Relaxed structures: NaBe4As3

In NaBe4As3, every Be atom was replaced by Mg or Zn. Each began in the structure of NaBe4As3, and the atoms and the lattice relaxed within its symmetry.

NaBe4As3 (R-3m), relaxed in optB86b-vdW (VASP):
{"group": "R-3m", "cell": {"a": 3.784, "c": 31.14}, "sites": [["As", "3b", 0, 0, 0.5], ["As", "6c", 0, 0, 0.2679], ["Be", "6c", 0, 0, 0.1978], ["Be", "6c", 0, 0, 0.4166], ["Na", "3a", 0, 0, 0]]}

NaBe4As3 (R-3m), relaxed in mBEEF (VASP):
{"group": "R-3m", "cell": {"a": 3.758, "c": 31.006}, "sites": [["As", "3b", 0, 0, 0.5], ["As", "6c", 0, 0, 0.2673], ["Be", "6c", 0, 0, 0.1974], ["Be", "6c", 0, 0, 0.4157], ["Na", "3a", 0, 0, 0]]}

NaMg4As3 (R-3m), relaxed in PBEsol (Quantum ESPRESSO):
{"group": "R-3m", "cell": {"a": 4.383, "c": 33.094}, "sites": [["As", "3b", 0, 0, 0.5], ["As", "6c", 0, 0, 0.2777], ["Mg", "6c", 0, 0, 0.2002], ["Mg", "6c", 0, 0, 0.4054], ["Na", "3a", 0, 0, 0]]}

NaMg4As3 (R-3m), relaxed in optB86b-vdW (VASP):
{"group": "R-3m", "cell": {"a": 4.396, "c": 33.253}, "sites": [["As", "3b", 0, 0, 0.5], ["As", "6c", 0, 0, 0.2777], ["Mg", "6c", 0, 0, 0.2002], ["Mg", "6c", 0, 0, 0.4053], ["Na", "3a", 0, 0, 0]]}

NaMg4As3 (R-3m), relaxed in r2SCAN (VASP):
{"group": "R-3m", "cell": {"a": 4.376, "c": 33.371}, "sites": [["As", "3b", 0, 0, 0.5], ["As", "6c", 0, 0, 0.2765], ["Mg", "6c", 0, 0, 0.1999], ["Mg", "6c", 0, 0, 0.4052], ["Na", "3a", 0, 0, 0]]}

NaMg4As3 (R-3m), relaxed in mBEEF (VASP):
{"group": "R-3m", "cell": {"a": 4.362, "c": 33.33}, "sites": [["As", "3b", 0, 0, 0.5], ["As", "6c", 0, 0, 0.2763], ["Mg", "6c", 0, 0, 0.1998], ["Mg", "6c", 0, 0, 0.4053], ["Na", "3a", 0, 0, 0]]}

NaZn4As3 (R-3m), relaxed in PBEsol (Quantum ESPRESSO):
{"group": "R-3m", "cell": {"a": 4.115, "c": 32.405}, "sites": [["As", "3b", 0, 0, 0.5], ["As", "6c", 0, 0, 0.2744], ["Na", "3a", 0, 0, 0], ["Zn", "6c", 0, 0, 0.1993], ["Zn", "6c", 0, 0, 0.4105]]}

NaZn4As3 (R-3m), relaxed in optB86b-vdW (VASP):
{"group": "R-3m", "cell": {"a": 4.162, "c": 32.683}, "sites": [["As", "3b", 0, 0, 0.5], ["As", "6c", 0, 0, 0.2751], ["Na", "3a", 0, 0, 0], ["Zn", "6c", 0, 0, 0.1997], ["Zn", "6c", 0, 0, 0.4092]]}
